Relaxed structures: SnC

One point defect at a time was put into SnC: C vacancy (site 2 of 2); Cu interstitial. The perfect cell has 32 atoms. Its lattice was held, and the atoms relaxed.

A neutral C vacancy (site 2 of 2) in SnC (P63mc), 32-atom cell, relaxed in r2SCAN (VASP):
{"group": "P3m1", "cell": {"a": 7.137, "c": 11.669}, "sites": [["C", "1a", 0, 0, 0.2499], ["C", "1b", "1/3", "2/3", 0.0007], ["C", "1c", "2/3", "1/3", 0.75], ["C", "3d", 0.1673, 0.3347, 0.7488], ["C", "3d", 0.3321, 0.1661, 0.5011], ["C", "3d", 0.333, 0.1665, 0], ["C", "3d", 0.5002, 0.0004, 0.2512], ["Sn", "1a", 0, 0, 0.4375], ["Sn", "1b", "1/3", "2/3", 0.1879], ["Sn", "1b", "1/3", "2/3", 0.6785], ["Sn", "1c", "2/3", "1/3", 0.938], ["Sn", "3d", 0.0027, 0.5013, 0.4403], ["Sn", "3d", 0.1671, 0.3342, 0.937], ["Sn", "3d", 0.3332, 0.1666, 0.6884], ["Sn", "3d", 0.3333, 0.1666, 0.1882]]}

A neutral C vacancy (site 2 of 2) in SnC (P63mc), 32-atom cell, relaxed in PBE (GPAW):
{"group": "P3m1", "cell": {"a": 7.175, "c": 11.731}, "sites": [["C", "1a", 0, 0, 0.0006], ["C", "1b", "1/3", "2/3", 0.75], ["C", "1c", "2/3", "1/3", 0.2498], ["C", "3d", 0.1669, 0.3338, 0.2512], ["C", "3d", 0.3321, 0.1661, 0.7488], ["C", "3d", 0.5001, 0.0003, 0], ["C", "3d", 0.5006, 0.0012, 0.5011], ["Sn", "1a", 0, 0, 0.1879], ["Sn", "1a", 0, 0, 0.679], ["Sn", "1b", "1/3", "2/3", 0.938], ["Sn", "1c", "2/3", "1/3", 0.4375], ["Sn", "3d", 0.1655, 0.3309, 0.4402], ["Sn", "3d", 0.3325, 0.1663, 0.9371], ["Sn", "3d", 0.5, 0.0001, 0.1882], ["Sn", "3d", 0.5001, 0.0002, 0.6884]]}

A neutral Cu interstitial in SnC (P63mc), 32-atom cell, relaxed in r2SCAN (VASP):
{"group": "P3m1", "cell": {"a": 7.137, "c": 11.669}, "sites": [["C", "1a", 0, 0, 0.7479], ["C", "1b", "1/3", "2/3", 0.2464], ["C", "1c", "2/3", "1/3", 0.4977], ["C", "1c", "2/3", "1/3", 0.9955], ["C", "3d", 0.1668, 0.3335, 0.9964], ["C", "3d", 0.1669, 0.3337, 0.4965], ["C", "3d", 0.3341, 0.1671, 0.2428], ["C", "3d", 0.5017, 0.0035, 0.7488], ["Cu", "1a", 0, 0, 0.5593], ["Sn", "1a", 0, 0, 0.9358], ["Sn", "1b", "1/3", "2/3", 0.434], ["Sn", "1c", "2/3", "1/3", 0.1807], ["Sn", "1c", "2/3", "1/3", 0.6844], ["Sn", "3d", 0.1673, 0.3347, 0.1833], ["Sn", "3d", 0.1719, 0.3438, 0.6896], ["Sn", "3d", 0.3433, 0.1717, 0.4279], ["Sn", "3d", 0.5003, 0.0005, 0.9361]]}

A neutral Cu interstitial in SnC (P63mc), 32-atom cell, relaxed in PBE (GPAW):
{"group": "P3m1", "cell": {"a": 7.175, "c": 11.731}, "sites": [["C", "1a", 0, 0, 0.748], ["C", "1b", "1/3", "2/3", 0.2464], ["C", "1c", "2/3", "1/3", 0.4979], ["C", "1c", "2/3", "1/3", 0.9955], ["C", "3d", 0.1668, 0.3337, 0.9964], ["C", "3d", 0.1669, 0.3339, 0.4965], ["C", "3d", 0.3341, 0.1671, 0.2426], ["C", "3d", 0.5018, 0.0037, 0.7488], ["Cu", "1a", 0, 0, 0.5593], ["Sn", "1a", 0, 0, 0.9361], ["Sn", "1b", "1/3", "2/3", 0.434], ["Sn", "1c", "2/3", "1/3", 0.1806], ["Sn", "1c", "2/3", "1/3", 0.6845], ["Sn", "3d", 0.1674, 0.3347, 0.1833], ["Sn", "3d", 0.172, 0.344, 0.6898], ["Sn", "3d", 0.3436, 0.1718, 0.4277], ["Sn", "3d", 0.5003, 0.0005, 0.9361]]}
